Relaxed structures: Pd2InF8

In Pd2InF8, every Pd atom was replaced by Ni or Pt. Each began in the structure of Pd2InF8, and the atoms and the lattice relaxed within its symmetry.

Pd2InF8 (C2/m), relaxed in r2SCAN+rVV10:
{"group": "C2/m", "cell": {"a": 8.913, "b": 6.846, "c": 4.87, "beta": 101.52}, "sites": [["F", "4i", 0.0937, 0.5, 0.7411], ["F", "4i", 0.1533, 0, 0.7352], ["F", "8j", 0.1269, 0.2122, 0.2518], ["In", "2a", 0, 0, 0], ["Pd", "4i", 0.1241, 0.5, 0.2586]]}

Pd2InF8 (C2/m), relaxed in rVV10:
{"group": "C2/m", "cell": {"a": 9.169, "b": 6.899, "c": 4.909, "beta": 98.4}, "sites": [["F", "4i", 0.0897, 0.5, 0.7476], ["F", "4i", 0.1525, 0, 0.7225], ["F", "8j", 0.1285, 0.2089, 0.2466], ["In", "2a", 0, 0, 0], ["Pd", "4i", 0.1269, 0.5, 0.2586]]}

Ni2InF8 (C2/m), spin-polarized, not the ground state, unstable to distortion according to a learned potential, relaxed in rVV10 (doubtful):
{"group": "C2/m", "cell": {"a": 9.323, "b": 6.808, "c": 4.298, "beta": 91.21}, "sites": [["F", "4i", 0.0894, 0.5, 0.7555], ["F", "4i", 0.1806, 0, 0.721], ["F", "8j", 0.1137, 0.2226, 0.2488], ["In", "2a", 0, 0, 0], ["Ni", "4i", 0.1178, 0.5, 0.2479]]}

Pt2InF8 (C2/m), relaxed in rVV10 (doubtful: two programs disagree under rVV10):
{"group": "C2/m", "cell": {"a": 8.289, "b": 7.196, "c": 5.63, "beta": 106.92}, "sites": [["F", "4i", 0.1429, 0.5, 0.6825], ["F", "4i", 0.1884, 0, 0.8103], ["F", "8j", 0.0889, 0.2195, 0.2608], ["In", "2a", 0, 0, 0], ["Pt", "4i", 0.0786, 0.5, 0.2427]]}

Ni2InF8 (C2/m), held on the lattice of Pd2InF8, spin-polarized, relaxed in r2SCAN+rVV10:
{"group": "C2/m", "cell": {"a": 8.913, "b": 6.846, "c": 4.871, "beta": 101.53}, "sites": [["F", "4i", 0.0814, 0.5, 0.807], ["F", "4i", 0.151, 0, 0.7289], ["F", "8j", 0.1311, 0.2216, 0.2327], ["In", "2a", 0, 0, 0], ["Ni", "4i", 0.1349, 0.5, 0.2157]]}

Ni2InF8 (C2/m), held on the lattice of Pd2InF8, spin-polarized, relaxed in rVV10 (doubtful):
{"group": "C2/m", "cell": {"a": 9.167, "b": 6.9, "c": 4.91, "beta": 98.47}, "sites": [["F", "4i", 0.0793, 0.5, 0.7999], ["F", "4i", 0.162, 0, 0.7356], ["F", "8j", 0.1266, 0.223, 0.2313], ["In", "2a", 0, 0, 0], ["Ni", "4i", 0.1291, 0.5, 0.2129]]}
